Magnetic moments of Tb3Fe4Pb4 (Immm)

The starting structure is that of Ce3Ag4Sn4 (Immm), with Ce replaced by Tb, Ag replaced by Fe, and Sn replaced by Pb.

VASP relaxed the atoms and the lattice in PBE, with PBE PAW potentials (Fe_pv, Tb_3, Pb_d), a 520 eV cutoff, Gaussian smearing of 0.1 eV and 6×6×6 k-points along the computed cell's own vectors. The spins are collinear and spin–orbit coupling is left out, so no moment has an orbital part. An atom's moment is the part within a sphere round it, so the atoms' moments needn't add up to the cell's. In a test, such moments on V to Ni lay typically 0.2 to 0.4 μB from measured ordered moments. In a test, a search of spin orders like the one below ended with antiparallel spins for three in four known antiferromagnets, and with parallel ones for seven in eight ferromagnets.

Computing times, on virtual CPUs of a shared server
Method | k-points | Work | Runs | Total CPU time
PBE (VASP) | 6×6×6 | 1 cell of 11 atoms, relaxed | 7 | 13 h
A total includes any relaxation, mostly from another method's geometry, and further runs for band edges, spin states, other properties or references, whose cells and meshes can differ.

A machine-learned potential finds that the relaxed structure, once disturbed, distorts and gains about 10 meV per atom or more. The 4f electrons of Tb are frozen in the core, as in Tb³⁺, so no computed moment includes theirs. By Hund's rules the free ion has 9 μB, from spin and orbit together, and a crystal's field can lower that. The PBE formation energy is against the pure elements, each relaxed by the same method, and has no fitted corrections. In a test on known compounds, such values lay typically 0.05 eV per atom from measured enthalpies, and over 0.18 in one case of ten. It doesn't show whether the crystal is stable against other compounds.

The crystal is orthorhombic (Immm). Its 11-atom cell in POSCAR format:
Tb3Fe4Pb4
1.0
-4.7297 0 0
0 7.0782 0
2.3649 -3.5391 -7.3117
Fe Tb Pb
4 3 4
Direct
0.6757 0.8431 0.3513
0.3243 0.1569 0.6487
0.3243 0.4918 0.6487
0.6757 0.5082 0.3513
0 0.5 0
0.8678 0.8678 0.7356
0.1322 0.1322 0.2644
0.7804 0.2804 0.5607
0.2196 0.7196 0.4393
0.5 0.2136 0
0.5 0.7864 0

Spin moments in μB, without the 4f electrons of Tb, in the same order of atoms:
PBE: 2.54 2.54 2.54 2.54 −0.01 −0.10 −0.10 −0.02 −0.02 0.00 0.00

Property | Method and value
Net spin moment of the 11-atom cell, without the 4f electrons of Tb | PBE gives 10.00 μB
Formation energy | PBE gives −0.009 eV/atom
Volume | PBE gives 22.25 Å³ per atom

In PBE the state given has parallel spins, and no gap or one of under 0.1 eV. Its spins started with sizes of 3 μB on Fe. The crystal was first relaxed from a start with parallel spins, and two other patterns of signs were then tried at that geometry. The first state is the one given. The nearest other had antiparallel spins that cancel, and lay 9 meV per atom of Fe above it. So small a difference leaves the true order open. The relaxation kept the symmetry of the atoms and their starting spins. Any distortions of under 0.02 Å were then averaged out.